Relaxed structures: In4As3Sb

In In4As3Sb, one In atom in 16 (next to 4 As) was replaced by Ge, Sn or Pb. All runs used one cell of 32 atoms, in which the atoms and the lattice relaxed.

In4As3Sb (Pmm2), relaxed in r2SCAN (our DFT code):
{"group": "Pmm2", "cell": {"a": 4.387, "b": 8.816, "c": 6.237}, "sites": [["As", "1c", 0.5, 0, 0.5005], ["As", "2g", 0, 0.2422, 0.0009], ["In", "1a", 0, 0, 0.2582], ["In", "1b", 0, 0.5, 0.2224], ["In", "2h", 0.5, 0.2377, 0.758], ["Sb", "1d", 0.5, 0.5, 0.5013]]}

In4As3Sb (Pmm2), relaxed in vdW-DF3-opt1 (Quantum ESPRESSO):
{"group": "Pmm2", "cell": {"a": 4.373, "b": 8.791, "c": 6.22}, "sites": [["As", "1c", 0.5, 0, 0.5005], ["As", "2g", 0, 0.2423, 0.0009], ["In", "1a", 0, 0, 0.2581], ["In", "1b", 0, 0.5, 0.2229], ["In", "2h", 0.5, 0.2381, 0.7577], ["Sb", "1d", 0.5, 0.5, 0.5014]]}

In4As3Sb (Pmm2), relaxed in r2SCAN+SOC (our DFT code):
{"group": "Pmm2", "cell": {"a": 4.39, "b": 8.81, "c": 6.231}, "sites": [["As", "1c", 0.5, 0, 0.5003], ["As", "2g", 0, 0.2422, 0.0006], ["In", "1a", 0, 0, 0.2582], ["In", "1b", 0, 0.5, 0.2228], ["In", "2h", 0.5, 0.2377, 0.7582], ["Sb", "1d", 0.5, 0.5, 0.501]]}

In4As3Sb (Pmm2), relaxed in HSE06 (our DFT code):
{"group": "Pmm2", "cell": {"a": 4.403, "b": 8.783, "c": 6.195}, "sites": [["As", "1c", 0.5, 0, 0.4996], ["As", "2g", 0, 0.2426, 0.9998], ["In", "1a", 0, 0, 0.2579], ["In", "1b", 0, 0.5, 0.2265], ["In", "2h", 0.5, 0.2383, 0.7584], ["Sb", "1d", 0.5, 0.5, 0.4997]]}

In4As3Sb (Pmm2), relaxed in LDA (CP2K):
{"group": "Pmm2", "cell": {"a": 4.336, "b": 8.714, "c": 6.165}, "sites": [["As", "1c", 0.5, 0, 0.5004], ["As", "2g", 0, 0.2424, 0.0009], ["In", "1a", 0, 0, 0.2578], ["In", "1b", 0, 0.5, 0.2235], ["In", "2h", 0.5, 0.2381, 0.7576], ["Sb", "1d", 0.5, 0.5, 0.5013]]}

Ge substituting for In (next to 4 As) in In4As3Sb (Pmm2), 1 in 16, relaxed in r2SCAN (our DFT code) (doubtful: the k-mesh, or the interpolation on it, may be too coarse):
{"group": "Fmm2", "cell": {"a": 17.573, "b": 17.634, "c": 12.381}, "sites": [["As", "8c", 0, 0.1184, 0.7431], ["As", "8c", 0, 0.1263, 0.2487], ["As", "8d", 0.1144, 0, 0.506], ["As", "8d", 0.1224, 0, 0.0016], ["As", "16e", 0.121, 0.2483, 0.9982], ["Ge", "4a", 0, 0, 0.6288], ["In", "4a", 0, 0, 0.1299], ["In", "8b", 0.25, 0.25, 0.112], ["In", "8c", 0, 0.2485, 0.6268], ["In", "8d", 0.2479, 0, 0.6148], ["In", "16e", 0.1166, 0.1257, 0.3815], ["In", "16e", 0.1192, 0.1224, 0.8775], ["Sb", "16e", 0.2486, 0.125, 0.2516]]}

Ge substituting for In (next to 4 As) in In4As3Sb (Pmm2), 1 in 16, relaxed in PBEsol (our DFT code) (doubtful: the k-mesh, or the interpolation on it, may be too coarse):
{"group": "Fmm2", "cell": {"a": 17.495, "b": 17.559, "c": 12.328}, "sites": [["As", "8c", 0, 0.1186, 0.7433], ["As", "8c", 0, 0.1264, 0.2484], ["As", "8d", 0.1147, 0, 0.5057], ["As", "8d", 0.1225, 0, 0.0018], ["As", "16e", 0.121, 0.2483, 0.9981], ["Ge", "4a", 0, 0, 0.6288], ["In", "4a", 0, 0, 0.1299], ["In", "8b", 0.25, 0.25, 0.112], ["In", "8c", 0, 0.2483, 0.6268], ["In", "8d", 0.2478, 0, 0.6149], ["In", "16e", 0.1165, 0.1257, 0.3816], ["In", "16e", 0.1192, 0.1223, 0.8775], ["Sb", "16e", 0.2485, 0.1251, 0.2517]]}

Ge substituting for In (next to 4 As) in In4As3Sb (Pmm2), 1 in 16, relaxed in vdW-DF3-opt1 (Quantum ESPRESSO) (doubtful: the k-mesh, or the interpolation on it, may be too coarse):
{"group": "Fmm2", "cell": {"a": 17.524, "b": 17.592, "c": 12.346}, "sites": [["As", "8c", 0, 0.1186, 0.7433], ["As", "8c", 0, 0.1264, 0.2484], ["As", "8d", 0.1148, 0, 0.5055], ["As", "8d", 0.1226, 0, 0.0019], ["As", "16e", 0.1211, 0.2482, 0.9981], ["Ge", "4a", 0, 0, 0.6287], ["In", "4a", 0, 0, 0.13], ["In", "8b", 0.25, 0.25, 0.1122], ["In", "8c", 0, 0.2483, 0.6268], ["In", "8d", 0.2477, 0, 0.6152], ["In", "16e", 0.1167, 0.1257, 0.3815], ["In", "16e", 0.1194, 0.1222, 0.8774], ["Sb", "16e", 0.2484, 0.1251, 0.2517]]}

Ge substituting for In (next to 4 As) in In4As3Sb (Pmm2), 1 in 16, relaxed in r2SCAN+SOC (our DFT code) (doubtful: the k-mesh, or the interpolation on it, may be too coarse):
{"group": "Fmm2", "cell": {"a": 17.568, "b": 17.628, "c": 12.378}, "sites": [["As", "8c", 0, 0.1185, 0.7431], ["As", "8c", 0, 0.1263, 0.2487], ["As", "8d", 0.1145, 0, 0.506], ["As", "8d", 0.1223, 0, 0.0016], ["As", "16e", 0.121, 0.2484, 0.9982], ["Ge", "4a", 0, 0, 0.6288], ["In", "4a", 0, 0, 0.1299], ["In", "8b", 0.25, 0.25, 0.112], ["In", "8c", 0, 0.2485, 0.6268], ["In", "8d", 0.248, 0, 0.6148], ["In", "16e", 0.1166, 0.1257, 0.3815], ["In", "16e", 0.1191, 0.1224, 0.8776], ["Sb", "16e", 0.2486, 0.125, 0.2516]]}

Ge substituting for In (next to 4 As) in In4As3Sb (Pmm2), 1 in 16, relaxed in HSE06 (our DFT code):
{"group": "Fmm2", "cell": {"a": 17.565, "b": 17.607, "c": 12.399}, "sites": [["As", "8c", 0, 0.1165, 0.4946], ["As", "8c", 0, 0.1221, 0.9989], ["As", "8d", 0.1196, 0, 0.2552], ["As", "8d", 0.1261, 0, 0.7505], ["As", "16e", 0.2489, 0.121, 0.0009], ["Ge", "4a", 0, 0, 0.3722], ["In", "4a", 0, 0, 0.8708], ["In", "8b", 0.25, 0.25, 0.388], ["In", "8c", 0, 0.2488, 0.386], ["In", "8d", 0.2486, 0, 0.3727], ["In", "16e", 0.1232, 0.119, 0.1225], ["In", "16e", 0.1253, 0.1176, 0.6194], ["Sb", "16e", 0.125, 0.2491, 0.7485]]}

Ge substituting for In (next to 4 As) in In4As3Sb (Pmm2), 1 in 16, relaxed in LDA (CP2K) (doubtful: the k-mesh, or the interpolation on it, may be too coarse):
{"group": "Fmm2", "cell": {"a": 17.363, "b": 17.433, "c": 12.236}, "sites": [["As", "8c", 0, 0.1184, 0.7431], ["As", "8c", 0, 0.1264, 0.2484], ["As", "8d", 0.1147, 0, 0.5059], ["As", "8d", 0.1227, 0, 0.0018], ["As", "16e", 0.1211, 0.2483, 0.9981], ["Ge", "4a", 0, 0, 0.6287], ["In", "4a", 0, 0, 0.1297], ["In", "8b", 0.25, 0.25, 0.1125], ["In", "8c", 0, 0.2482, 0.6267], ["In", "8d", 0.2477, 0, 0.6154], ["In", "16e", 0.1167, 0.1256, 0.3815], ["In", "16e", 0.1193, 0.1223, 0.8773], ["Sb", "16e", 0.2484, 0.1251, 0.2517]]}

Sn substituting for In (next to 4 As) in In4As3Sb (Pmm2), 1 in 16, relaxed in r2SCAN (our DFT code) (doubtful: the k-mesh, or the interpolation on it, may be too coarse):
{"group": "Fmm2", "cell": {"a": 17.637, "b": 17.709, "c": 12.45}, "sites": [["As", "8c", 0, 0.1252, 0.7498], ["As", "8c", 0, 0.1253, 0.2494], ["As", "8d", 0.1209, 0, 0.4993], ["As", "8d", 0.1212, 0, 0.0007], ["As", "16e", 0.1213, 0.2493, 0.9993], ["In", "4a", 0, 0, 0.1299], ["In", "8b", 0.25, 0.25, 0.1123], ["In", "8c", 0, 0.2492, 0.1271], ["In", "8d", 0.2496, 0, 0.1143], ["In", "16e", 0.1181, 0.1266, 0.3791], ["In", "16e", 0.1201, 0.1239, 0.88], ["Sb", "16e", 0.2495, 0.1252, 0.2503], ["Sn", "4a", 0, 0, 0.6293]]}

Sn substituting for In (next to 4 As) in In4As3Sb (Pmm2), 1 in 16, relaxed in PBEsol (our DFT code) (doubtful: the k-mesh, or the interpolation on it, may be too coarse):
{"group": "Fmm2", "cell": {"a": 17.558, "b": 17.631, "c": 12.395}, "sites": [["As", "8c", 0, 0.1253, 0.2492], ["As", "8c", 0, 0.1254, 0.75], ["As", "8d", 0.1212, 0, 0.4989], ["As", "8d", 0.1213, 0, 0.0009], ["As", "16e", 0.1214, 0.2492, 0.9993], ["In", "4a", 0, 0, 0.1299], ["In", "8b", 0.25, 0.25, 0.1123], ["In", "8c", 0, 0.2493, 0.127], ["In", "8d", 0.2497, 0, 0.1144], ["In", "16e", 0.118, 0.1266, 0.3792], ["In", "16e", 0.1202, 0.1238, 0.8799], ["Sb", "16e", 0.2495, 0.1252, 0.2504], ["Sn", "4a", 0, 0, 0.6293]]}

Sn substituting for In (next to 4 As) in In4As3Sb (Pmm2), 1 in 16, relaxed in vdW-DF3-opt1 (Quantum ESPRESSO) (doubtful: the k-mesh, or the interpolation on it, may be too coarse):
{"group": "Fmm2", "cell": {"a": 17.586, "b": 17.664, "c": 12.415}, "sites": [["As", "8c", 0, 0.1253, 0.2492], ["As", "8c", 0, 0.1256, 0.7501], ["As", "8d", 0.1213, 0, 0.0009], ["As", "8d", 0.1213, 0, 0.4988], ["As", "16e", 0.1214, 0.2492, 0.9993], ["In", "4a", 0, 0, 0.13], ["In", "8b", 0.25, 0.25, 0.1126], ["In", "8c", 0, 0.2493, 0.127], ["In", "8d", 0.2497, 0, 0.1146], ["In", "16e", 0.1182, 0.1266, 0.3791], ["In", "16e", 0.1203, 0.1238, 0.8799], ["Sb", "16e", 0.2495, 0.1252, 0.2504], ["Sn", "4a", 0, 0, 0.6293]]}

Sn substituting for In (next to 4 As) in In4As3Sb (Pmm2), 1 in 16, relaxed in r2SCAN+SOC (our DFT code) (doubtful: the k-mesh, or the interpolation on it, may be too coarse):
{"group": "Fmm2", "cell": {"a": 17.631, "b": 17.703, "c": 12.447}, "sites": [["As", "8c", 0, 0.1253, 0.7498], ["As", "8c", 0, 0.1253, 0.2494], ["As", "8d", 0.1209, 0, 0.4993], ["As", "8d", 0.1212, 0, 0.0007], ["As", "16e", 0.1213, 0.2493, 0.9993], ["In", "4a", 0, 0, 0.1299], ["In", "8b", 0.25, 0.25, 0.1123], ["In", "8c", 0, 0.2492, 0.1271], ["In", "8d", 0.2496, 0, 0.1142], ["In", "16e", 0.1181, 0.1266, 0.3791], ["In", "16e", 0.1201, 0.1239, 0.88], ["Sb", "16e", 0.2495, 0.1252, 0.2504], ["Sn", "4a", 0, 0, 0.6294]]}

Sn substituting for In (next to 4 As) in In4As3Sb (Pmm2), 1 in 16, relaxed in HSE06 (our DFT code):
{"group": "Fmm2", "cell": {"a": 17.643, "b": 17.679, "c": 12.463}, "sites": [["As", "8c", 0, 0.1212, 0.9993], ["As", "8c", 0, 0.1223, 0.5009], ["As", "8d", 0.1252, 0, 0.75], ["As", "8d", 0.1258, 0, 0.2491], ["As", "16e", 0.2496, 0.1213, 0], ["In", "4a", 0, 0, 0.8707], ["In", "8b", 0.25, 0.25, 0.3878], ["In", "8c", 0, 0.2491, 0.8862], ["In", "8d", 0.2493, 0, 0.8727], ["In", "16e", 0.1244, 0.12, 0.1202], ["In", "16e", 0.1263, 0.1187, 0.6215], ["Sb", "16e", 0.1252, 0.2499, 0.7496], ["Sn", "4a", 0, 0, 0.3718]]}

Sn substituting for In (next to 4 As) in In4As3Sb (Pmm2), 1 in 16, relaxed in LDA (CP2K) (doubtful: the k-mesh, or the interpolation on it, may be too coarse):
{"group": "Fmm2", "cell": {"a": 17.426, "b": 17.502, "c": 12.301}, "sites": [["As", "8c", 0, 0.1249, 0.7495], ["As", "8c", 0, 0.1254, 0.2491], ["As", "8d", 0.1209, 0, 0.4994], ["As", "8d", 0.1216, 0, 0.001], ["As", "16e", 0.1214, 0.2491, 0.9992], ["In", "4a", 0, 0, 0.1298], ["In", "8b", 0.25, 0.25, 0.1127], ["In", "8c", 0, 0.2495, 0.1269], ["In", "8d", 0.2499, 0, 0.115], ["In", "16e", 0.1181, 0.1265, 0.3792], ["In", "16e", 0.1203, 0.1237, 0.8796], ["Sb", "16e", 0.2494, 0.1252, 0.2505], ["Sn", "4a", 0, 0, 0.6291]]}

Pb substituting for In (next to 4 As) in In4As3Sb (Pmm2), 1 in 16, relaxed in r2SCAN (our DFT code):
{"group": "Fmm2", "cell": {"a": 17.686, "b": 17.705, "c": 12.49}, "sites": [["As", "8c", 0, 0.1201, 0.0001], ["As", "8c", 0, 0.1269, 0.5062], ["As", "8d", 0.1243, 0, 0.7495], ["As", "8d", 0.1312, 0, 0.2439], ["As", "16e", 0.2494, 0.1215, 0.4989], ["In", "4a", 0, 0, 0.8706], ["In", "8b", 0.25, 0.25, 0.3875], ["In", "8c", 0, 0.2479, 0.888], ["In", "8d", 0.248, 0, 0.8714], ["In", "16e", 0.1258, 0.1199, 0.1188], ["In", "16e", 0.1263, 0.1198, 0.6229], ["Pb", "4a", 0, 0, 0.3711], ["Sb", "16e", 0.1251, 0.2492, 0.2506]]}

Pb substituting for In (next to 4 As) in In4As3Sb (Pmm2), 1 in 16, relaxed in PBEsol (our DFT code):
{"group": "Fmm2", "cell": {"a": 17.59, "b": 17.663, "c": 12.425}, "sites": [["As", "8c", 0, 0.1247, 0.2497], ["As", "8c", 0, 0.1298, 0.7542], ["As", "8d", 0.1205, 0, 0.0003], ["As", "8d", 0.1252, 0, 0.4946], ["As", "16e", 0.1216, 0.2499, 0.0003], ["In", "4a", 0, 0, 0.13], ["In", "8b", 0.25, 0.25, 0.1128], ["In", "8c", 0, 0.2482, 0.1276], ["In", "8d", 0.2485, 0, 0.1132], ["In", "16e", 0.1191, 0.1268, 0.3779], ["In", "16e", 0.1204, 0.1249, 0.8812], ["Pb", "4a", 0, 0, 0.6295], ["Sb", "16e", 0.2497, 0.1251, 0.7495]]}

Pb substituting for In (next to 4 As) in In4As3Sb (Pmm2), 1 in 16, relaxed in vdW-DF3-opt1 (Quantum ESPRESSO):
{"group": "Fmm2", "cell": {"a": 17.613, "b": 17.692, "c": 12.444}, "sites": [["As", "8c", 0, 0.1247, 0.2497], ["As", "8c", 0, 0.13, 0.7544], ["As", "8d", 0.1204, 0, 0.0002], ["As", "8d", 0.1253, 0, 0.4946], ["As", "16e", 0.1216, 0.25, 0.0003], ["In", "4a", 0, 0, 0.1301], ["In", "8b", 0.25, 0.25, 0.1131], ["In", "8c", 0, 0.2481, 0.1276], ["In", "8d", 0.2485, 0, 0.1133], ["In", "16e", 0.1193, 0.1268, 0.3778], ["In", "16e", 0.1205, 0.1249, 0.8811], ["Pb", "4a", 0, 0, 0.6297], ["Sb", "16e", 0.2497, 0.125, 0.7494]]}

Pb substituting for In (next to 4 As) in In4As3Sb (Pmm2), 1 in 16, relaxed in r2SCAN+SOC (our DFT code):
{"group": "Fmm2", "cell": {"a": 17.676, "b": 17.701, "c": 12.485}, "sites": [["As", "8c", 0, 0.1202, 0], ["As", "8c", 0, 0.1268, 0.5063], ["As", "8d", 0.1244, 0, 0.7496], ["As", "8d", 0.1308, 0, 0.2439], ["As", "16e", 0.2494, 0.1215, 0.4989], ["In", "4a", 0, 0, 0.8706], ["In", "8b", 0.25, 0.25, 0.3876], ["In", "8c", 0, 0.248, 0.8879], ["In", "8d", 0.2482, 0, 0.8714], ["In", "16e", 0.1257, 0.1199, 0.1187], ["In", "16e", 0.1263, 0.1198, 0.623], ["Pb", "4a", 0, 0, 0.3713], ["Sb", "16e", 0.1251, 0.2492, 0.2506]]}

Pb substituting for In (next to 4 As) in In4As3Sb (Pmm2), 1 in 16, relaxed in HSE06 (our DFT code):
{"group": "Fmm2", "cell": {"a": 17.675, "b": 17.694, "c": 12.489}, "sites": [["As", "8c", 0, 0.1201, 0.0003], ["As", "8c", 0, 0.1271, 0.5058], ["As", "8d", 0.1242, 0, 0.7494], ["As", "8d", 0.131, 0, 0.2443], ["As", "16e", 0.2495, 0.1216, 0.4989], ["In", "4a", 0, 0, 0.8707], ["In", "8b", 0.25, 0.25, 0.3873], ["In", "8c", 0, 0.2477, 0.8878], ["In", "8d", 0.2479, 0, 0.8713], ["In", "16e", 0.1259, 0.1199, 0.119], ["In", "16e", 0.1262, 0.1201, 0.6228], ["Pb", "4a", 0, 0, 0.3713], ["Sb", "16e", 0.1251, 0.2492, 0.2507]]}

Pb substituting for In (next to 4 As) in In4As3Sb (Pmm2), 1 in 16, relaxed in LDA (CP2K):
{"group": "Fmm2", "cell": {"a": 17.45, "b": 17.528, "c": 12.322}, "sites": [["As", "8c", 0, 0.1249, 0.2495], ["As", "8c", 0, 0.128, 0.7524], ["As", "8d", 0.121, 0, 0.0006], ["As", "8d", 0.1236, 0, 0.4963], ["As", "16e", 0.1217, 0.2496, 0.9998], ["In", "4a", 0, 0, 0.1299], ["In", "8b", 0.25, 0.25, 0.1131], ["In", "8c", 0, 0.2486, 0.1271], ["In", "8d", 0.2491, 0, 0.1143], ["In", "16e", 0.1187, 0.1268, 0.3784], ["In", "16e", 0.1205, 0.1243, 0.8805], ["Pb", "4a", 0, 0, 0.6292], ["Sb", "16e", 0.2499, 0.1251, 0.25]]}
